Relaxed structures: SrAl4O7

In SrAl4O7, one Al atom in 8 (site 1 of 2) was replaced by Se or Te. All runs used one cell of 24 atoms, in which the atoms and the lattice relaxed.

Se substituting for Al (site 1 of 2) in SrAl4O7 (C2/c), 1 in 8, spin-polarized, relaxed in HSE06:
24
Lattice="1.526 -0.0914 -5.2528 -6.4144 -4.2064 -0.1065 -6.9041 4.9053 -0.0985" pbc="T T T"
O -10.345 0.27 -5.172
O -2.852 0.568 -4.826
O -5.68 0.799 -4.549
O -2.837 -2.016 -4.268
Se -3.985 -0.704 -4.272
Al -1.069 0.84 -4.215
Al -7.093 -0.119 -3.986
Sr -5.878 3.214 -4.002
Al -9.862 1.208 -3.769
O -7.014 -1.831 -3.692
O -8.323 0.77 -3.082
O -0.82 -0.208 -2.86
O -11.081 0.951 -2.548
O -3.554 -0.395 -1.953
O -4.659 2.471 -1.797
O -6.301 0.121 -1.749
Al -1.861 -0.728 -1.553
Sr -6.041 -2.572 -1.53
Al -4.725 0.8 -1.445
Al -10.783 -0.172 -1.199
Al -7.822 0.952 -1.198
O -8.193 2.661 -1.077
O -9.182 -0.02 -0.505
O -1.549 0.431 -0.246

Se substituting for Al (site 1 of 2) in SrAl4O7 (C2/c), 1 in 8, spin-polarized, relaxed in PBEsol:
24
Lattice="1.5427 -0.1159 -5.22 -6.3401 -4.1628 -0.0844 -6.9111 4.9865 -0.0564" pbc="T T T"
O -10.296 0.308 -5.096
O -2.816 0.63 -4.793
O -5.568 0.857 -4.466
O -2.865 -2.031 -4.355
Se -4.018 -0.65 -4.259
Al -1.04 0.853 -4.178
Sr -5.88 3.29 -3.912
Al -6.995 -0.05 -3.812
Al -9.822 1.308 -3.723
O -6.883 -1.784 -3.597
O -8.278 0.892 -3.012
O -0.797 -0.234 -2.841
O -11.024 1.041 -2.476
O -3.556 -0.42 -1.915
O -6.287 0.192 -1.778
O -4.622 2.515 -1.807
Sr -5.9 -2.558 -1.463
Al -1.846 -0.725 -1.525
Al -4.683 0.841 -1.433
Al -10.71 -0.096 -1.131
Al -7.795 1.04 -1.142
O -8.18 2.748 -0.977
O -9.119 0.06 -0.398
O -1.521 0.465 -0.24

Se substituting for Al (site 1 of 2) in SrAl4O7 (C2/c), 1 in 8, spin-polarized, relaxed in r2SCAN:
24
Lattice="1.5235 -0.1106 -5.239 -6.3589 -4.1703 -0.1091 -6.9047 4.9548 -0.0846" pbc="T T T"
O -10.307 0.304 -5.157
O -2.846 0.601 -4.812
O -5.618 0.828 -4.531
O -2.829 -2.016 -4.324
Se -4.003 -0.686 -4.269
Al -1.071 0.845 -4.195
Sr -5.896 3.25 -3.955
Al -7.04 -0.074 -3.93
Al -9.827 1.273 -3.772
O -6.962 -1.791 -3.665
O -8.284 0.855 -3.077
O -0.824 -0.214 -2.847
O -11.032 1.011 -2.536
O -3.559 -0.419 -1.912
O -6.283 0.17 -1.783
O -4.63 2.494 -1.804
Sr -5.95 -2.539 -1.511
Al -1.854 -0.725 -1.531
Al -4.699 0.825 -1.438
Al -10.729 -0.116 -1.187
Al -7.793 1.009 -1.197
O -8.172 2.714 -1.045
O -9.133 0.038 -0.479
O -1.541 0.447 -0.235

Se substituting for Al (site 1 of 2) in SrAl4O7 (C2/c), 1 in 8, spin-polarized, relaxed in r2SCAN+D3(BJ)-ATM:
24
Lattice="1.5191 -0.1185 -5.2225 -6.3212 -4.1427 -0.11 -6.8907 4.963 -0.0788" pbc="T T T"
O -10.269 0.323 -5.14
O -2.84 0.609 -4.797
O -5.579 0.839 -4.51
O -2.808 -2.002 -4.33
Se -3.997 -0.68 -4.261
Al -1.071 0.843 -4.18
Al -7.006 -0.055 -3.9
Sr -5.891 3.257 -3.93
Al -9.788 1.301 -3.763
O -6.929 -1.77 -3.643
O -8.246 0.891 -3.066
O -0.82 -0.219 -2.838
O -10.986 1.042 -2.524
O -3.552 -0.424 -1.906
O -6.263 0.184 -1.784
O -4.61 2.499 -1.806
Sr -5.904 -2.515 -1.503
Al -1.848 -0.722 -1.522
Al -4.678 0.834 -1.437
Al -10.684 -0.088 -1.18
Al -7.763 1.03 -1.188
O -8.15 2.73 -1.027
O -9.094 0.058 -0.465
O -1.538 0.458 -0.235

Te substituting for Al (site 1 of 2) in SrAl4O7 (C2/c), 1 in 8, spin-polarized, relaxed in HSE06:
24
Lattice="1.7342 -0.0356 -5.3213 -6.5745 -4.4153 0.1481 -6.8795 4.8531 0.1197" pbc="T T T"
O -2.424 0.861 -5.087
O -10.228 -0.014 -4.923
O -2.819 -2.265 -4.308
Al -0.882 0.883 -4.3
Te -3.975 -0.663 -4.022
Sr -5.684 3.197 -3.878
Al -7.05 -0.337 -3.725
Al -9.878 0.987 -3.523
O -6.964 -2.024 -3.4
O -5.631 0.665 -3.336
O -0.787 -0.207 -2.886
O -8.353 0.447 -2.824
O -11.041 0.751 -2.223
O -3.588 -0.501 -2.012
O -4.538 2.525 -1.818
Al -1.816 -0.748 -1.56
Al -4.826 0.844 -1.446
Sr -6.103 -2.871 -1.249
Al -7.989 0.832 -1.132
Al -10.809 -0.403 -0.866
O -6.4 0.108 -0.911
O -8.213 2.523 -0.869
O -1.465 0.323 -0.192
O -9.174 -0.085 -0.149

Te substituting for Al (site 1 of 2) in SrAl4O7 (C2/c), 1 in 8, spin-polarized, relaxed in PBEsol:
24
Lattice="1.7248 -0.0532 -5.3204 -6.5466 -4.4292 0.1311 -6.8397 4.8539 0.1364" pbc="T T T"
O -2.427 0.893 -5.078
O -10.2 -0.089 -4.917
O -2.854 -2.322 -4.431
Al -0.871 0.881 -4.29
Te -3.951 -0.659 -4.056
Sr -5.666 3.195 -3.857
Al -7.011 -0.356 -3.716
Al -9.852 0.957 -3.537
O -6.922 -2.048 -3.378
O -5.608 0.68 -3.324
O -0.775 -0.237 -2.893
O -8.313 0.45 -2.818
O -11.009 0.738 -2.219
O -3.578 -0.537 -1.967
O -4.481 2.515 -1.845
Al -1.806 -0.753 -1.549
Al -4.78 0.83 -1.465
Sr -6.062 -2.889 -1.251
Al -7.946 0.826 -1.118
Al -10.762 -0.436 -0.868
O -6.353 0.063 -0.896
O -8.141 2.52 -0.831
O -1.441 0.338 -0.188
O -9.129 -0.102 -0.142

Te substituting for Al (site 1 of 2) in SrAl4O7 (C2/c), 1 in 8, spin-polarized, relaxed in r2SCAN:
24
Lattice="1.721 -0.0414 -5.3261 -6.5444 -4.4006 0.1369 -6.8629 4.8594 0.1133" pbc="T T T"
O -2.431 0.889 -5.096
O -10.212 -0.008 -4.942
O -2.773 -2.266 -4.342
Al -0.887 0.885 -4.303
Te -3.959 -0.668 -4.034
Sr -5.694 3.201 -3.884
Al -7.036 -0.328 -3.746
Al -9.853 0.999 -3.545
O -6.941 -2.011 -3.411
O -5.617 0.671 -3.346
O -0.792 -0.209 -2.895
O -8.331 0.456 -2.838
O -11.013 0.776 -2.239
O -3.588 -0.516 -1.99
O -4.519 2.527 -1.836
Al -1.81 -0.747 -1.56
Al -4.806 0.846 -1.458
Sr -6.069 -2.831 -1.255
Al -7.963 0.838 -1.147
Al -10.782 -0.386 -0.885
O -6.377 0.098 -0.921
O -8.175 2.531 -0.882
O -9.148 -0.072 -0.162
O -1.461 0.331 -0.194

Te substituting for Al (site 1 of 2) in SrAl4O7 (C2/c), 1 in 8, spin-polarized, relaxed in r2SCAN+D3(BJ)-ATM:
24
Lattice="1.7111 -0.0459 -5.3159 -6.5134 -4.3772 0.1305 -6.8419 4.8507 0.1113" pbc="T T T"
O -2.433 0.892 -5.089
O -10.184 0.003 -4.938
O -2.737 -2.25 -4.343
Al -0.889 0.882 -4.297
Te -3.939 -0.667 -4.033
Sr -5.688 3.197 -3.876
Al -7.011 -0.319 -3.743
Al -9.818 1.011 -3.546
O -6.915 -1.997 -3.405
O -5.594 0.676 -3.345
O -0.79 -0.213 -2.893
O -8.303 0.463 -2.836
O -10.976 0.797 -2.239
O -3.58 -0.525 -1.982
O -4.501 2.525 -1.84
Al -1.803 -0.746 -1.556
Al -4.788 0.845 -1.465
Sr -6.042 -2.802 -1.258
Al -7.931 0.84 -1.147
Al -10.746 -0.369 -0.89
O -6.353 0.087 -0.925
O -8.138 2.529 -0.879
O -9.116 -0.065 -0.165
O -1.456 0.338 -0.198
